Relaxed structures: Ga5AlSb6

One point defect at a time was put into Ga5AlSb6: Sb vacancy (site 1 of 6); Sb vacancy (site 4 of 6). The perfect cell has 36 atoms. Its lattice was held, and the atoms relaxed.

Ga5AlSb6 (P3m1), relaxed in PBE (VASP):
{"group": "P3m1", "cell": {"a": 4.406, "c": 21.494}, "sites": [["Al", "1b", "1/3", "2/3", 0.1668], ["Ga", "1a", 0, 0, 0.5002], ["Ga", "1a", 0, 0, 0.9998], ["Ga", "1b", "1/3", "2/3", 0.6668], ["Ga", "1c", "2/3", "1/3", 0.3337], ["Ga", "1c", "2/3", "1/3", 0.8334], ["Sb", "1a", 0, 0, 0.3751], ["Sb", "1a", 0, 0, 0.8748], ["Sb", "1b", "1/3", "2/3", 0.0413], ["Sb", "1b", "1/3", "2/3", 0.5417], ["Sb", "1c", "2/3", "1/3", 0.2082], ["Sb", "1c", "2/3", "1/3", 0.7083]]}

A neutral Sb vacancy (site 1 of 6) in Ga5AlSb6 (P3m1), 36-atom cell, spin-polarized, relaxed in PBE (VASP):
35
Lattice="0 7.6309 0 -6.6086 3.8154 0 0 0 21.4936" pbc="T T T"
Ga -4.718 7.434 0.116
Ga -6.522 4.528 0.6
Sb -2.178 6.588 0.884
Sb -4.518 10.162 0.858
Al -6.533 6.007 3.154
Al -2.158 6.155 3.53
Al -4.32 9.977 3.524
Sb -6.543 8.589 4.232
Sb -4.382 4.896 4.385
Sb -2.097 8.714 4.388
Ga -6.574 8.728 6.986
Ga -4.402 4.987 7.096
Ga -2.135 8.803 7.095
Sb -2.174 3.718 7.987
Sb -4.364 7.533 7.987
Sb -6.573 11.294 7.982
Ga -2.183 3.788 10.703
Ga -4.387 7.6 10.704
Ga -6.586 11.399 10.705
Sb -6.592 6.334 11.627
Sb -2.186 6.331 11.633
Sb -4.378 10.144 11.634
Ga -4.392 2.581 14.352
Ga -6.607 6.429 14.359
Ga -2.187 6.406 14.352
Sb -4.407 5.136 15.24
Sb -2.186 1.313 15.281
Sb -6.595 8.99 15.315
Ga -4.505 5.236 17.946
Ga -2.168 1.357 18.009
Ga -6.59 9.144 18.069
Sb -2.22 3.959 18.752
Sb -4.432 7.754 18.887
Sb -0.003 0.241 19.162
Ga -2.591 4.126 21.38

A neutral Sb vacancy (site 4 of 6) in Ga5AlSb6 (P3m1), 36-atom cell, spin-polarized, relaxed in PBE (VASP):
35
Lattice="0 7.6309 0 -6.6086 3.8154 0 0 0 21.4936" pbc="T T T"
Sb -0.043 2.564 0.886
Sb -2.251 6.388 0.894
Sb -4.459 10.194 0.894
Al -6.58 6.338 3.606
Al -2.203 6.351 3.608
Al -4.403 10.172 3.608
Sb -2.187 1.273 4.498
Sb -6.605 8.882 4.498
Sb -4.373 5.064 4.559
Ga -2.139 1.321 7.205
Ga -0.014 5 7.205
Ga -4.228 4.98 7.299
Sb -6.549 3.782 8.012
Sb -4.351 7.589 8.012
Sb -2.062 3.73 8.392
Ga -4.018 7.844 10.624
Ga -6.603 10.997 10.624
Ga -1.543 3.43 11.273
Sb -4.284 2.616 11.73
Sb -2.209 6.21 11.73
Ga -0.282 2.702 13.912
Ga -2.365 6.482 14.409
Ga -4.598 10.246 14.409
Sb -4.671 5.235 15.068
Sb -2.33 1.408 15.197
Sb -0.186 5.122 15.197
Ga -4.552 5.167 17.805
Ga -2.292 1.35 17.898
Ga -0.116 5.118 17.898
Sb -2.334 3.886 18.776
Sb -4.505 7.683 18.77
Sb -0.099 7.683 18.77
Ga -2.267 3.848 21.484
Ga -4.456 7.655 21.474
Ga -0.05 7.655 21.474
